Relaxed structures: Mo2S3Se

One point defect at a time was put into Mo2S3Se: S vacancy (site 3 of 3); S-on-Se antisite; Mo interstitial. The perfect cell has 36 atoms. Its lattice was held, and the atoms relaxed.

Mo2S3Se (P-3m1), relaxed in PBE+D3(BJ) (VASP):
{"group": "P-3m1", "cell": {"a": 3.179, "c": 24.487}, "sites": [["Mo", "2d", "1/3", "2/3", 0.1228], ["Mo", "2d", "1/3", "2/3", 0.6322], ["S", "2d", "1/3", "2/3", 0.3048], ["S", "2d", "1/3", "2/3", 0.8137], ["S", "2d", "1/3", "2/3", 0.9407], ["Se", "2d", "1/3", "2/3", 0.4381]]}

A neutral S vacancy (site 3 of 3) in Mo2S3Se (P-3m1), 36-atom cell, relaxed in PBE+D3(BJ) (VASP):
{"group": "P31m", "cell": {"a": 5.507, "c": 24.487}, "sites": [["Mo", "1a", 0, 0, 0.1223], ["Mo", "1a", 0, 0, 0.6322], ["Mo", "2b", "1/3", "2/3", 0.1223], ["Mo", "2b", "1/3", "2/3", 0.6323], ["Mo", "3c", 0, 0.6651, 0.8778], ["Mo", "3c", 0, 0.6667, 0.3675], ["S", "1a", 0, 0, 0.3045], ["S", "1a", 0, 0, 0.8168], ["S", "2b", "1/3", "2/3", 0.3045], ["S", "2b", "1/3", "2/3", 0.814], ["S", "2b", "1/3", "2/3", 0.9413], ["S", "3c", 0, 0.6667, 0.1858], ["S", "3c", 0, 0.667, 0.6952], ["S", "3c", 0, 0.667, 0.0588], ["Se", "1a", 0, 0, 0.4379], ["Se", "2b", "1/3", "2/3", 0.4379], ["Se", "3c", 0, 0.6665, 0.5619]]}

A neutral S-on-Se antisite in Mo2S3Se (P-3m1), 36-atom cell, relaxed in PBE+D3(BJ) (VASP):
{"group": "P31m", "cell": {"a": 5.507, "c": 24.487}, "sites": [["Mo", "1a", 0, 0, 0.3683], ["Mo", "1a", 0, 0, 0.8767], ["Mo", "2b", "1/3", "2/3", 0.3685], ["Mo", "2b", "1/3", "2/3", 0.8768], ["Mo", "3c", 0, 0.33, 0.631], ["Mo", "3c", 0, 0.3333, 0.123], ["S", "1a", 0, 0, 0.0595], ["S", "1a", 0, 0, 0.1865], ["S", "1a", 0, 0, 0.5674], ["S", "1a", 0, 0, 0.6951], ["S", "2b", "1/3", "2/3", 0.0595], ["S", "2b", "1/3", "2/3", 0.1865], ["S", "2b", "1/3", "2/3", 0.6937], ["S", "3c", 0, 0.3333, 0.9403], ["S", "3c", 0, 0.3334, 0.8132], ["S", "3c", 0, 0.3337, 0.3055], ["Se", "2b", "1/3", "2/3", 0.5607], ["Se", "3c", 0, 0.3324, 0.4389]]}

A neutral Mo interstitial in Mo2S3Se (P-3m1), 36-atom cell, relaxed in PBE+D3(BJ) (VASP):
{"group": "P31m", "cell": {"a": 5.507, "c": 24.487}, "sites": [["Mo", "1a", 0, 0, 0.1245], ["Mo", "1a", 0, 0, 0.3687], ["Mo", "1a", 0, 0, 0.501], ["Mo", "1a", 0, 0, 0.6338], ["Mo", "2b", "1/3", "2/3", 0.1243], ["Mo", "2b", "1/3", "2/3", 0.3642], ["Mo", "2b", "1/3", "2/3", 0.6381], ["Mo", "3c", 0, 0.6666, 0.88], ["S", "1a", 0, 0, 0.8167], ["S", "1a", 0, 0, 0.9435], ["S", "2b", "1/3", "2/3", 0.8165], ["S", "2b", "1/3", "2/3", 0.9435], ["S", "3c", 0, 0.3258, 0.3032], ["S", "3c", 0, 0.6661, 0.1877], ["S", "3c", 0, 0.6669, 0.0609], ["S", "3c", 0, 0.674, 0.6993], ["Se", "3c", 0, 0.3545, 0.438], ["Se", "3c", 0, 0.6462, 0.5644]]}
